Computed properties of TiCu3AgAl (Amm2)

This crystal was built from TiCu4Al (Cmmm) by replacing 25% of the Cu by Ag in an ordered pattern.

r2SCAN: meta-GGA DFT (VASP), gave the structure
RPA@r2SCAN: random-phase approximation (VASP), at the r2SCAN geometry
PET-MAD-S 1.6: machine-learned potential, relaxed for itself

Computing times, on virtual CPUs of a shared Intel Xeon server
Method | k-points | One run
r2SCAN (VASP) | 10×10×9 | not given
r2SCAN (GPAW) | 10×10×9 | 2.8 min on 8 CPUs
OFR2 (VASP) | 10×10×9 | not given
LAK (VASP) | 10×10×9 | not given
RPA@r2SCAN (VASP) | n/a | not given
PET-MAD-S 1.6 | n/a | under 1 s on 1 CPU
One run is the wall time to compute the 6-atom cell from scratch, at fixed geometry with those k-points, plus any analysis of its bands, orbitals and charges, which differs between methods. The RPA's time for a cell covers about twenty starts of its program, on the primitive cell and several k-meshes, which count as one run.

The RPA's numerical error is about 5 meV per atom in a crystal with a clear gap and 15 in one without, or at times three times that, so it doesn't resolve smaller differences. The density of states is a broadened average over interpolated bands, and can be 20% or more from the value at the Fermi level itself.

The crystal is orthorhombic (Amm2). Its primitive cell in fractional coordinates:
a, b, c = 4.783, 4.783, 4.377 Å; α, β, γ = 90°, 90°, 124.84°
Al 0.4908 0.5092 0.5
Ti 0.9977 0.0023 0
Ag 0.669 0.331 0
Cu 0.3336 0.6664 0
Cu 0.8345 0.1655 0.5
Cu 0.1744 0.8256 0.5

Property | Method and value
Formation energy (eV/atom) | r2SCAN gives −0.121, RPA@r2SCAN gives −0.114, PET-MAD-S 1.6 gives −0.098
Volume per atom (Å³) | r2SCAN gives 13.70, PET-MAD-S 1.6 gives 13.71
Bulk modulus (GPa) | PET-MAD-S 1.6 gives 128
Density of states within 0.4 eV of E_F (states/eV per atom) | r2SCAN gives 0.32

It has no band gap in r2SCAN, and the states at the Fermi level are mainly Ti d and Cu d. The force field EAM disagrees on the volume per atom, giving 14.96 Å³.

At 0 K, PET-MAD-S 1.6 finds no imaginary vibration in a supercell of 48 atoms. Its r2SCAN energy of mixing from TiCu4Al and TiAg4Al in the Cmmm structure is +48 meV/atom. In RPA@r2SCAN (VASP), at the r2SCAN geometry, this crystal's energy of mixing from TiCu4Al and TiAg4Al in the Cmmm structure is 41.8 meV/atom.